Tetragonal La3Cu from first principles

The starting structure is a calculated one from the Alexandria database (agm003163977).

How was it computed?
Structure relaxed by r2SCAN in our DFT code. Relaxed separately: the hybrid HSE06 (our DFT code).

Computing times, on virtual CPUs of a shared AMD EPYC server
Method | k-points | One run
r2SCAN (our DFT code) | 11×11×5 | 38 s on 1 CPU
r2SCAN+SOC (our DFT code) | 11×11×5 | 80 s on 1 CPU
HISS (our DFT code) | 9×9×4 | 39 s on 4 CPUs
HSE06 (our DFT code) | 9×9×4 | 37 s on 4 CPUs
One run is the wall time to compute the 4-atom cell from scratch, at fixed geometry with those k-points, plus any analysis of its bands, orbitals and charges, which differs between methods.

The plasma energy is the unscreened one, from the bands' slopes on the Fermi surface, which was sampled on a fine grid of its own, and not on the k-mesh. It is not the plasmon's energy, which is shifted by transitions between bands. Among metals that have been measured, Drude fits to optical data mostly come within 10% of such values for simple and noble metals. They are up to about 40% lower for transition metals and their compounds, and lower still for strongly correlated ones. The mean over directions is a root mean square. The product ρλ of resistivity and mean free path follows from the Fermi surface alone, which was sampled on a fine grid of its own, and not on the k-mesh. It assumes one mean free path λ for all electrons, and gives neither ρ nor λ by itself. The smaller it is, the less resistivity a thin film's or wire's surfaces add. As a guide to real films it is rough: among metals that have been measured, fits to resistivity against thickness match it for some, and are larger for most, at times tenfold. The mean over directions is a harmonic one, and can be far from the value in any one direction: here the values in the basal plane and along c differ by a factor of up to 1.6. HSE06 tends to make a metal's bands too wide and its moments too large, so a GGA is often nearer to measurement.

Where are the atoms?
The crystal is tetragonal, P4/mmm (No. 123), with a = 3.683 Å, c = 9.010 Å. Its sites are Cu 1b (0, 0, 1/2); La 1a (0, 0, 0), 2h (1/2, 1/2, 0.306).

What does the calculation predict?
Property | Method and value
Formation energy (eV/atom) | r2SCAN gives −0.044, HSE06 gives −0.056
Volume per atom (Å³) | r2SCAN gives 30.56, HSE06 gives 31.93
Drude plasma energy (mean over directions), in eV | r2SCAN gives 4.53
Resistivity times mean free path, ρλ (mean over directions), in 10⁻¹⁶ Ω m² | r2SCAN gives 10.6

It has no band gap in r2SCAN, and the states at the Fermi level are mainly La d. It has none in HISS or HSE06 either. PBEsol in our DFT code disagrees on the volume per atom, giving 28.03 Å³.

What is known of its stability?
At 0 K, PBEsol in our DFT code finds an imaginary vibration in a supercell of 128 atoms, which may only come from too few k-points, though PBEsol in the program Quantum ESPRESSO finds no imaginary vibration at the zone centre.